Monoclinic CsSc5S8 from first principles

This crystal was built from CsIn5S8 (C2/m) by replacing In by Sc.

We optimised the atoms and lattice with plane-wave r2SCAN in VASP, keeping the symmetry. We then ran the hybrid HSE06 (VASP) on the result. For comparison we relaxed it with PBEsol (Quantum ESPRESSO) and the machine-learned potential MACE-MPA-0.

Computing times, on virtual CPUs of a shared Intel Xeon server
Method | k-points | One run
r2SCAN (VASP) | 7×3×7 | not given
r2SCAN (GPAW) | 7×3×7 | 89 min on 8 CPUs
PBEsol (Quantum ESPRESSO) | 7×3×7 | not given
HSE06 (VASP) | 4×2×4 | not given
MACE-MPA-0 | n/a | under 1 s on 1 CPU
One run is the wall time to compute the 14-atom cell from scratch, at fixed geometry with those k-points, plus any analysis of its bands, orbitals and charges, which differs between methods. Semilocal runs correct the energies, forces and stresses of HSE06 (VASP) for a coarse k-mesh, and a single run's time leaves them out.

The formation energy's elemental references include the S8 molecule. The HSE06 k-mesh is coarse, which can put its gap about 0.05 eV off.

Monoclinic, C2/m (No. 12), with a = 19.171 Å, b = 3.747 Å, c = 9.330 Å, β = 104.4°
S 4i (0.0777, 0, 0.651), 4i (0.2658, 0, 0.347), 4i (0.3303, 0, 0.010), 4i (0.5855, 0, 0.325)
Sc 2d (0, 1/2, 1/2), 4i (0.1574, 0, 0.466), 4i (0.7954, 0, 0.158)
Cs 2a (0, 0, 0)

Sc has 6 S at 2.50 to 2.73 Å.

Property | Method and value
Band gap (eV) | r2SCAN gives 1.88, HSE06 gives 2.54, PBEsol gives 1.34
Formation energy (eV/atom) | r2SCAN gives −2.186, PBEsol gives −1.965, MACE-MPA-0 gives −1.897
Volume per atom (Å³) | r2SCAN gives 23.19, PBEsol gives 22.19, MACE-MPA-0 gives 23.39
Bulk modulus (GPa) | MACE-MPA-0 gives 45
Harmonic-mean hole mass (m_e) | r2SCAN gives 0.63

In r2SCAN the gap is indirect; the valence edge is mainly S p; the conduction edge is mainly Sc d.

At 0 K, MACE-MPA-0 finds no imaginary vibration in a supercell of 56 atoms.